Relaxed structures: TiHfZrTaSe8

Hydrostatic pressure was applied to TiHfZrTaSe8. The atoms and the lattice relaxed at each pressure.

TiHfZrTaSe8 (Cm), at 1 GPa, relaxed in r2SCAN+D3(BJ) (VASP):
{"group": "Cm", "cell": {"a": 13.669, "b": 3.616, "c": 12.566, "beta": 117.58}, "sites": [["Hf", "2a", 0.4995, 0.5, 0.7462], ["Se", "2a", 0.1284, 0, 0.4872], ["Se", "2a", 0.1292, 0, 0.9843], ["Se", "2a", 0.1299, 0.5, 0.7283], ["Se", "2a", 0.1324, 0.5, 0.2274], ["Se", "2a", 0.3684, 0, 0.2732], ["Se", "2a", 0.369, 0.5, 0.0131], ["Se", "2a", 0.3698, 0, 0.7711], ["Se", "2a", 0.373, 0.5, 0.5151], ["Ta", "2a", 0.4997, 0, 0.0008], ["Ti", "2a", 0.0003, 0.5, 0.4996], ["Zr", "2a", 0.0004, 0, 0.2537]]}

TiHfZrTaSe8 (Cm), at 1 GPa, relaxed in rev-vdW-DF2 (VASP):
{"group": "Cm", "cell": {"a": 13.622, "b": 3.6, "c": 12.501, "beta": 117.53}, "sites": [["Hf", "2a", 0.4998, 0.5, 0.7468], ["Se", "2a", 0.1309, 0, 0.4881], ["Se", "2a", 0.1323, 0, 0.9861], ["Se", "2a", 0.1329, 0.5, 0.7294], ["Se", "2a", 0.1352, 0.5, 0.2295], ["Se", "2a", 0.3655, 0, 0.2717], ["Se", "2a", 0.366, 0.5, 0.0118], ["Se", "2a", 0.3669, 0, 0.7696], ["Se", "2a", 0.3704, 0.5, 0.5136], ["Ta", "2a", 0.4998, 0, 0.001], ["Ti", "2a", 0.0002, 0.5, 0.4993], ["Zr", "2a", 0.0002, 0, 0.253]]}

TiHfZrTaSe8 (Cm), at 1 GPa, relaxed in BEEF-vdW (VASP):
{"group": "Cm", "cell": {"a": 14.083, "b": 3.642, "c": 12.653, "beta": 116.92}, "sites": [["Hf", "2a", 0.4993, 0.5, 0.7458], ["Se", "2a", 0.1258, 0, 0.4857], ["Se", "2a", 0.1263, 0, 0.9831], ["Se", "2a", 0.1274, 0.5, 0.7271], ["Se", "2a", 0.1299, 0.5, 0.2264], ["Se", "2a", 0.3711, 0, 0.2741], ["Se", "2a", 0.3718, 0.5, 0.0147], ["Se", "2a", 0.3722, 0, 0.7725], ["Se", "2a", 0.3756, 0.5, 0.516], ["Ta", "2a", 0.4998, 0, 0.0012], ["Ti", "2a", 0.0003, 0.5, 0.4993], ["Zr", "2a", 0.0006, 0, 0.2541]]}

TiHfZrTaSe8 (Cm), at 2 GPa, relaxed in r2SCAN+D3(BJ) (VASP):
{"group": "Cm", "cell": {"a": 13.517, "b": 3.6, "c": 12.508, "beta": 117.78}, "sites": [["Hf", "2a", 0.4997, 0.5, 0.7464], ["Se", "2a", 0.1302, 0, 0.488], ["Se", "2a", 0.1312, 0, 0.9854], ["Se", "2a", 0.1317, 0.5, 0.7291], ["Se", "2a", 0.1342, 0.5, 0.2285], ["Se", "2a", 0.3665, 0, 0.2724], ["Se", "2a", 0.367, 0.5, 0.0121], ["Se", "2a", 0.368, 0, 0.7701], ["Se", "2a", 0.3712, 0.5, 0.5142], ["Ta", "2a", 0.4997, 0, 0.0007], ["Ti", "2a", 0.0003, 0.5, 0.4996], ["Zr", "2a", 0.0003, 0, 0.2534]]}

TiHfZrTaSe8 (Cm), at 2 GPa, relaxed in rev-vdW-DF2 (VASP):
{"group": "Cm", "cell": {"a": 13.48, "b": 3.581, "c": 12.437, "beta": 117.69}, "sites": [["Hf", "2a", 0.4999, 0.5, 0.7471], ["Se", "2a", 0.1326, 0, 0.4889], ["Se", "2a", 0.1344, 0, 0.9871], ["Se", "2a", 0.1347, 0.5, 0.7302], ["Se", "2a", 0.1371, 0.5, 0.2306], ["Se", "2a", 0.3637, 0, 0.2709], ["Se", "2a", 0.3639, 0.5, 0.0108], ["Se", "2a", 0.365, 0, 0.7685], ["Se", "2a", 0.3686, 0.5, 0.5129], ["Ta", "2a", 0.4998, 0, 0.001], ["Ti", "2a", 0.0002, 0.5, 0.4993], ["Zr", "2a", 0.0001, 0, 0.2527]]}

TiHfZrTaSe8 (Cm), at 2 GPa, relaxed in BEEF-vdW (VASP):
{"group": "Cm", "cell": {"a": 13.833, "b": 3.623, "c": 12.584, "beta": 117.25}, "sites": [["Hf", "2a", 0.4994, 0.5, 0.7462], ["Se", "2a", 0.1286, 0, 0.4869], ["Se", "2a", 0.1295, 0, 0.9846], ["Se", "2a", 0.1302, 0.5, 0.7283], ["Se", "2a", 0.1327, 0.5, 0.228], ["Se", "2a", 0.3682, 0, 0.2728], ["Se", "2a", 0.3687, 0.5, 0.0133], ["Se", "2a", 0.3693, 0, 0.7711], ["Se", "2a", 0.3727, 0.5, 0.5147], ["Ta", "2a", 0.4998, 0, 0.0012], ["Ti", "2a", 0.0003, 0.5, 0.4993], ["Zr", "2a", 0.0005, 0, 0.2537]]}

TiHfZrTaSe8 (Cm), at 4 GPa, relaxed in r2SCAN+D3(BJ) (VASP):
{"group": "Cm", "cell": {"a": 13.291, "b": 3.569, "c": 12.402, "beta": 118.03}, "sites": [["Hf", "2a", 0.0002, 0, 0.2531], ["Se", "2a", 0.1316, 0, 0.4871], ["Se", "2a", 0.1349, 0.5, 0.2315], ["Se", "2a", 0.1361, 0, 0.9894], ["Se", "2a", 0.1363, 0.5, 0.7289], ["Se", "2a", 0.363, 0, 0.7698], ["Se", "2a", 0.3655, 0, 0.2696], ["Se", "2a", 0.3656, 0.5, 0.0131], ["Se", "2a", 0.3671, 0.5, 0.5107], ["Ta", "2a", 0.0002, 0.5, 0.9993], ["Ti", "2a", 0.4998, 0, 0.5003], ["Zr", "2a", 0.4998, 0.5, 0.747]]}

TiHfZrTaSe8 (Cm), at 4 GPa, relaxed in rev-vdW-DF2 (VASP):
{"group": "Cm", "cell": {"a": 13.269, "b": 3.547, "c": 12.32, "beta": 117.89}, "sites": [["Hf", "2a", 0.0001, 0, 0.7477], ["Se", "2a", 0.1353, 0, 0.4901], ["Se", "2a", 0.1374, 0.5, 0.7314], ["Se", "2a", 0.1376, 0, 0.9887], ["Se", "2a", 0.14, 0.5, 0.2324], ["Se", "2a", 0.3607, 0.5, 0.0093], ["Se", "2a", 0.3609, 0, 0.2696], ["Se", "2a", 0.3621, 0, 0.7668], ["Se", "2a", 0.3659, 0.5, 0.5117], ["Ta", "2a", 0.4998, 0, 0.0009], ["Ti", "2a", 0.0002, 0.5, 0.4993], ["Zr", "2a", 0.4999, 0.5, 0.2521]]}

TiHfZrTaSe8 (Cm), at 4 GPa, relaxed in BEEF-vdW (VASP):
{"group": "Cm", "cell": {"a": 13.545, "b": 3.588, "c": 12.46, "beta": 117.58}, "sites": [["Hf", "2a", 0.4997, 0.5, 0.7468], ["Se", "2a", 0.132, 0, 0.4885], ["Se", "2a", 0.1335, 0, 0.9866], ["Se", "2a", 0.1338, 0.5, 0.7298], ["Se", "2a", 0.1363, 0.5, 0.2301], ["Se", "2a", 0.3647, 0, 0.2712], ["Se", "2a", 0.3648, 0.5, 0.0114], ["Se", "2a", 0.3658, 0, 0.7691], ["Se", "2a", 0.3693, 0.5, 0.5131], ["Ta", "2a", 0.4998, 0, 0.0011], ["Ti", "2a", 0.0002, 0.5, 0.4993], ["Zr", "2a", 0.0003, 0, 0.2531]]}
